Computed properties of CrNbSe4 (P-6m2)

The starting structure is that of MoTe2 (P6_3/mmc), with Te replaced by Se and Mo replaced by equal parts of Cr and Nb in one ordered arrangement.

rVV10: plane-wave DFT (our DFT code), gave the structure

Computing times, on virtual CPUs of a shared Intel Xeon (Granite Rapids) server
Method | k-points | One run
rVV10 (our DFT code) | 12×12×3 | 60 s on 1 CPU
MS2 (GPAW) | 12×12×3 | not given
One run is the wall time to compute the 6-atom cell from scratch, at fixed geometry with those k-points, plus any analysis of its bands, orbitals and charges, which differs between methods.

The density of states is a broadened average over interpolated bands, and can be 20% or more from the value at the Fermi level itself. The properties listed below are for a state without spin. A further run found that under rVV10 a magnetic state lies lower, so the missing moment comes from the set-up and isn't that functional's prediction. The geometry comes from the rVV10 functional, which tends to make lattice constants too large, by up to about 3%. The k-mesh alone can make changes of about 3% in the density of states, so its trend here is hardly resolved.

Property | rVV10
Formation energy (eV/atom) | −0.564
Volume per atom (Å³) | 21.26
Bulk modulus (GPa) | 47
Density of states at E_F (states/eV per atom) | 0.52
Shear modulus (GPa) | 23
Highest phonon at Γ (cm⁻¹) | 343

It has no band gap in rVV10, and the states at the Fermi level are mainly Nb d and Se p. Local-orbital LDA in the program SIESTA disagrees on the volume per atom, giving 19.31 Å³.

At 0 K, rVV10 finds no imaginary vibration at the zone centre.

The crystal is hexagonal (P-6m2). Its primitive cell in extended XYZ format, in Å:
6
Lattice="3.3887 0 0 -1.6943 2.9347 0 0 0 12.8291" pbc="T T T"
Cr 0 1.956 6.415
Se 0 0 4.87
Se 0 1.956 11.093
Se 0 1.956 1.736
Se 0 0 7.959
Nb 0 0 0